Crystal record: Fe6SnSi (P4/mmm)

The starting structure is a calculated one from the Open Quantum Materials Database.

Structure relaxed by PBEsol in the program GPAW. Also run on that structure: r2SCAN (VASP). Relaxed separately: the machine-learned potential MACE-MPA-0.

Computing times, on virtual CPUs of a shared AMD EPYC server
Method | k-points | One run
PBEsol (GPAW) | 9×9×6 | 2.7 min on 8 CPUs
v2-sregTM (VASP) | 9×9×6 | not given
r2SCAN (VASP) | 9×9×6 | not given
MACE-MPA-0 | n/a | under 1 s on 1 CPU
PBEsol+DMFT (w2dynamics) | 10×10×6 | not given
One run is the wall time to compute the 8-atom cell from scratch, at fixed geometry with those k-points, plus any analysis of its bands, orbitals and charges, which differs between methods. DMFT's k-points and times are for primitive cells, which can have fewer atoms, and one run covers its bands and all the iterations of its loop.

The density of states is a broadened average over interpolated bands, and can be 20% or more from the value at the Fermi level itself. The spins were started parallel, and another order may lie lower. The k-mesh alone can make changes of about 3% in the density of states, so its trend here is hardly resolved.

The crystal is tetragonal, P4/mmm (No. 123), with a = 3.964 Å, c = 6.046 Å. Its sites are Si 1c (1/2, 1/2, 0); Fe 1a (0, 0, 0), 1d (1/2, 1/2, 1/2), 4i (0, 1/2, 0.228); Sn 1b (0, 0, 1/2).

At 0 K, MACE-MPA-0 finds no imaginary vibration in a supercell of 64 atoms.

Formation energy (eV/atom): PBEsol gives −0.145, MACE-MPA-0 gives −0.088
Spin moment per atom (μB): PBEsol gives 1.39, r2SCAN gives 1.74
Volume per atom (Å³): PBEsol gives 11.87, MACE-MPA-0 gives 12.43
Bulk modulus (GPa): MACE-MPA-0 gives 181
Density of states at E_F (states/eV per atom): PBEsol gives 0.79, r2SCAN gives 0.66

It has no band gap in PBEsol, and the states at the Fermi level are mainly Fe d. Dynamical mean-field theory (PBEsol+DMFT in w2dynamics; U = 6.6 eV and J = 0.82 eV on Fe d) describes the paramagnet at 600 K. Such results depend on U and J. The paramagnet is a bad metal, in which d electrons of Fe scatter too strongly to form quasiparticles, so it has no mass enhancement. It has unscreened d moments of up to 2.4 μB.